Crystal record: Pb2ZnReO6 (I4/m)

Pb2ZnReO6 was built from Sr2ZnReO6 (I4/m) by replacing Sr by Pb.

How was it computed?
r2SCAN: meta-GGA DFT (VASP), gave the structure
PBEsol: plane-wave DFT (VASP), relaxed for itself
SevenNet-l3i5: machine-learned potential, relaxed for itself
MS-PBEl: meta-GGA DFT (VASP), at the r2SCAN geometry

Computing times, on virtual CPUs of a shared Intel Xeon server
Method | k-points | One run
r2SCAN (VASP) | 8×8×8 | not given
r2SCAN (GPAW) | 8×8×8 | 12 min on 8 CPUs
PBEsol (VASP) | 8×8×8 | not given
MS-PBEl (VASP) | 8×8×8 | not given
HSE06 (VASP) | 5×5×5 | not given
SevenNet-l3i5 | n/a | under 1 s on 1 CPU
One run is the wall time to compute the 10-atom cell from scratch, at fixed geometry with those k-points, plus any analysis of its bands, orbitals and charges, which differs between methods.

r2SCAN tends to overstate a metal's moments. MS-PBEl is a meta-GGA “made simple”, meant for molecules on metals. The density of states is a broadened average over interpolated bands, and can be 20% or more from the value at the Fermi level itself. The spins were started parallel, and another order may lie lower.

Where are the atoms?
Tetragonal, I4/m (No. 87), with a = 5.561 Å, c = 8.220 Å
O 4e (0, 0, 0.262), 8h (0.213, 0.308, 0)
Zn 2a (0, 0, 0)
Pb 4d (0, 1/2, 1/4)
Re 2b (0, 0, 1/2)

What is known of its stability?
At 0 K, SevenNet-l3i5 finds it unstable, with imaginary vibration at the zone centre (down to 64i cm⁻¹).

What does the calculation predict?
Method | Formation energy (eV/atom) | Spin moment per atom (μB) | Volume per atom (Å³) | Density of states within 0.4 eV of E_F (states/eV per atom)
r2SCAN | −1.490 | 0.10 | 12.71 | 0.29
PBEsol | −1.385 | 0.05 | 12.56 | 0.43
SevenNet-l3i5 | −1.312 | n/a | 13.11 | n/a
MS-PBEl | n/a | 0.10 | n/a | 0.34

It has no band gap in r2SCAN, and the states at the Fermi level are mainly Re d and O p.